AgCuCrO3 (Pnna)

The starting structure is that of Ag2BiO3 (Pnna), with Bi replaced by Cr, and the Ag on one of its sites replaced by Cu.

Method
VASP relaxed the atoms and the lattice in PBE+U, with PBE PAW potentials (O, Cr_pv, Cu, Ag), a 520 eV cutoff, Gaussian smearing of 0.05 eV, U = 3.7 eV on Cr d and 4×4×3 k-points along the computed cell's own vectors. r2SCAN was run once at that geometry, with no U, from the same starting spins. Its potential for Cr has the 3p shell in the core. The spins are collinear and spin–orbit coupling is left out, so no moment has an orbital part. An atom's moment is the part within a sphere round it, so the atoms' moments needn't add up to the cell's. In a test, such moments on V to Ni lay typically 0.2 to 0.4 μB from measured ordered moments. In a test, a search of spin orders like the one below ended with antiparallel spins for three in four known antiferromagnets, and with parallel ones for seven in eight ferromagnets.

Computing times, on virtual CPUs of a shared Intel Xeon server
Method | k-points | Work | Runs | Total CPU time
PBE+U (VASP) | 4×4×3 | 1 cell of 24 atoms, relaxed | 5 | 7.2 h
r2SCAN (VASP) | 4×4×3 | 1 cell of 24 atoms, fixed geometry | 1 | 86 min
A total includes any relaxation, mostly from another method's geometry, and further runs for band edges, spin states, other properties or references, whose cells and meshes can differ.

In a metal, r2SCAN tends to overstate moments. The PBE+U formation energy is against the pure elements, each relaxed by the same method but with no U on Cr. It includes the fitted corrections of Wang et al. (2021) that the Materials Project uses: −0.687 eV for each O and −1.999 eV for each Cr. In a test on known compounds, such values lay typically 0.05 eV per atom from measured enthalpies, and over 0.18 in one case of ten. It doesn't show whether the crystal is stable against other compounds.

Results
Net spin moment of the 24-atom cell: PBE+U gives 8.04 μB, r2SCAN gives 7.99 μB
Formation energy: PBE+U gives −1.243 eV/atom
Volume: PBE+U gives 11.64 Å³ per atom

In PBE+U the state given has antiparallel spins that don't cancel, and no gap or one of under 0.1 eV. Its spins started with sizes of 4 μB on Cr and 1 μB on Cu. The crystal was first relaxed from a start with parallel spins, and two other patterns of signs were then tried at that geometry. The first state is the one given. The nearest other had antiparallel spins that cancel, and lay 41 meV per atom of Cr or Cu above it. An order that wasn't tried may lie lower. The relaxation kept the symmetry of the atoms and their starting spins. Any distortions of under 0.02 Å were then averaged out.

Structure
The crystal is orthorhombic, Pnna (No. 52), with a = 5.553 Å, b = 5.951 Å, c = 8.451 Å. These and the sites are of the conventional cell, and the computed one has 24 atoms.

Element | Site | Position | Spin moment in PBE+U (μB) | Spin moment in r2SCAN (μB)
O | 8e | 0.5698, 0.1654, 0.0799 | −0.16 | −0.14
O | 4d | 0.1260, 1/4, 1/4 | −0.19 | −0.15
Cr | 4c | 1/4, 0, 0.0981 | 2.95 | 2.82
Cu | 4d | 0.2851, 1/4, 3/4 | −0.39 | −0.43
Ag | 4b | 0, 0, 1/2 | −0.08 | −0.03